Ti3NbAl2C2 (P-3m1)

This crystal was derived from Ti3NbAl2C2 (P3m1; itself made from Ti2AlC by substitution) by rearranging the Ti and Nb atoms into a pattern of space group P-3m1.

LDA: plane-wave DFT (GPAW), gave the structure
SevenNet-l3i5: machine-learned potential, relaxed for itself

Computing times, on virtual CPUs of a shared server
Method | k-points | One run
LDA (GPAW) | 13×13×1 | 2.1 min on 8 CPUs
SevenNet-l3i5 | n/a | 1.3 s on 1 CPU
One run is the wall time to compute the 16-atom cell from scratch, at fixed geometry with those k-points, plus any analysis of its bands, orbitals and charges, which differs between methods.

The density of states is a broadened average over interpolated bands, and can be 20% or more from the value at the Fermi level itself. The formation energy's elemental references include diamond-cubic C. The k-mesh alone can make changes of about 3% in the density of states, so its trend here is hardly resolved.

data_Ti3NbAl2C2
_symmetry_space_group_name_H-M 'P-3m1'
_symmetry_Int_Tables_number 164
_cell_length_a 3.021
_cell_length_b 3.021
_cell_length_c 27.221
_cell_angle_alpha 90
_cell_angle_beta 90
_cell_angle_gamma 120
loop_
_atom_site_label
_atom_site_fract_x
_atom_site_fract_y
_atom_site_fract_z
C1 0 0 0.2474
C2 0 0 0
C3 0 0 0.5
Al1 0.6667 0.3333 0.1237
Al2 0.3333 0.6667 0.3764
Ti1 0.3333 0.6667 0.0417
Ti2 0.6667 0.3333 0.4583
Ti3 0.3333 0.6667 0.2061
Nb1 0.6667 0.3333 0.2937

Property | LDA | SevenNet-l3i5
Formation energy (eV/atom) | −0.736 | −0.729
Volume per atom (Å³) | 13.45 | 14.19
Bulk modulus (GPa) | n/a | 145
Density of states within 0.4 eV of E_F (states/eV per atom) | 0.37 | n/a

It has no band gap in LDA, and the states at the Fermi level are mainly Ti d.

At 0 K, SevenNet-l3i5 finds no imaginary vibration in a supercell of 64 atoms.